Trigonal Mo6TlTe8 from first principles

This crystal was modelled from Mo6TlSe8 (R-3) by replacing Se by Te.

Method
VASP relaxed the cell in r2SCAN, with PBE PAW potentials (Mo_sv, Te, Tl_d), a 450 eV cutoff, Gaussian smearing of 0.1 eV. A copy was also relaxed with PBEsol (Quantum ESPRESSO) and the machine-learned potential PET-OMat-S.

Computing times, on virtual CPUs of a shared server
Method | k-points | One run
r2SCAN (VASP) | 5×5×5 | not given
r2SCAN (GPAW) | 5×5×5 | 4.2 min on 8 CPUs
PBEsol (Quantum ESPRESSO) | 5×5×5 | not given
SCAN (VASP) | 5×5×5 | not given
PET-OMat-S | n/a | under 1 s on 1 CPU
One run is the wall time to compute the 15-atom cell from scratch, at fixed geometry with those k-points, plus any analysis of its bands, orbitals and charges, which differs between methods.

The density of states is a broadened average over interpolated bands, and can be 20% or more from the value at the Fermi level itself.

Structure
The crystal is trigonal (R-3). Its primitive cell in extended XYZ format, in Å:
15
Lattice="5.1201 2.9561 4.3409 -5.1201 2.9561 4.3409 0 -5.9122 4.3409" pbc="T T T"
Te 0 0 9.836
Te 0 0 3.187
Te -1.471 2.892 7.593
Te -1.769 -2.719 7.593
Te 3.24 -0.172 7.593
Te 1.471 -2.892 5.43
Te 1.769 2.719 5.43
Te -3.24 0.172 5.43
Mo 0.716 -1.379 7.626
Mo 0.836 1.309 7.626
Mo -1.552 0.069 7.626
Mo -0.716 1.379 5.397
Mo -0.836 -1.309 5.397
Mo 1.552 -0.069 5.397
Tl 0 0 0

Properties
Method | Formation energy (eV/atom) | Volume per atom (Å³) | Bulk modulus (GPa) | Density of states within 0.4 eV of E_F (states/eV per atom)
r2SCAN | −0.298 | 26.28 | n/a | 0.37
PBEsol | −0.207 | 24.77 | n/a | 0.41
PET-OMat-S | −0.244 | 26.19 | 39 | n/a

It has no band gap in r2SCAN, and the states at the Fermi level are mainly Mo d and Te p.

Stability
At 0 K, PET-OMat-S finds no imaginary vibration at the zone centre.